Ho4CoAl12 (Im-3m)

The starting structure is that of Tb4PtGa12 (Im-3m), with Tb replaced by Ho, Pt replaced by Co, and Ga replaced by Al.

Method
VASP relaxed the atoms and the lattice in PBE, with PBE PAW potentials (Al, Co, Ho_3), a 520 eV cutoff, Gaussian smearing of 0.1 eV and 5×5×5 k-points along the computed cell's own vectors. The spins are collinear and spin–orbit coupling is left out, so no moment has an orbital part. An atom's moment is the part within a sphere round it, so the atoms' moments needn't add up to the cell's.

Computing times, on virtual CPUs of a shared server
Method | k-points | Work | Runs | Total CPU time
PBE (VASP) | 5×5×5 | 1 cell of 17 atoms, relaxed | 2 | 13 min
A total includes any relaxation, mostly from another method's geometry, and further runs for band edges, spin states, other properties or references, whose cells and meshes can differ.

The 4f electrons of Ho are frozen in the core, as in Ho³⁺, so no computed moment includes theirs. By Hund's rules the free ion has 10 μB, from spin and orbit together, and a crystal's field can lower that. The PBE formation energy is against the pure elements, each relaxed by the same method, and has no fitted corrections. In a test on known compounds, such values lay typically 0.05 eV per atom from measured enthalpies, and over 0.18 in one case of ten. It doesn't show whether the crystal is stable against other compounds.

Results
Property | Method and value
Net spin moment of the 17-atom cell, without the 4f electrons of Ho | PBE gives 0.00 μB
Formation energy | PBE gives −0.471 eV/atom
Volume | PBE gives 18.45 Å³ per atom

In PBE the state given has no atom with a moment of 0.1 μB or more, and no gap or one of under 0.1 eV. Its spins started with sizes of 2.5 μB on Co. The crystal was relaxed from a start with parallel spins. No antiparallel start was tried, and one might keep its moments. The relaxation kept the symmetry of the atoms and their starting spins. Any distortions of under 0.02 Å were then averaged out.

Structure
The crystal is cubic (Im-3m). Its 17-atom cell in POSCAR format:
Ho4CoAl12
1.0
-4.2802 4.2802 4.2802
4.2802 -4.2802 4.2802
4.2802 4.2802 -4.2802
Al Co Ho
12 1 4
Direct
0.2775 0 0.2775
0 0.7225 0.7225
0.25 0.75 0.5
0.75 0.5 0.25
0.5 0.25 0.75
0.75 0.25 0.5
0.7225 0.7225 0
0.7225 0 0.7225
0.25 0.5 0.75
0.5 0.75 0.25
0.2775 0.2775 0
0 0.2775 0.2775
0 0 0
0.5 0 0
0 0 0.5
0.5 0.5 0.5
0 0.5 0

Spin moments in μB, without the 4f electrons of Ho, in the same order of atoms:
PBE: 0.00 0.00 0.00 0.00 0.00 0.00 0.00 0.00 0.00 0.00 0.00 0.00 0.00 0.00 0.00 0.00 0.00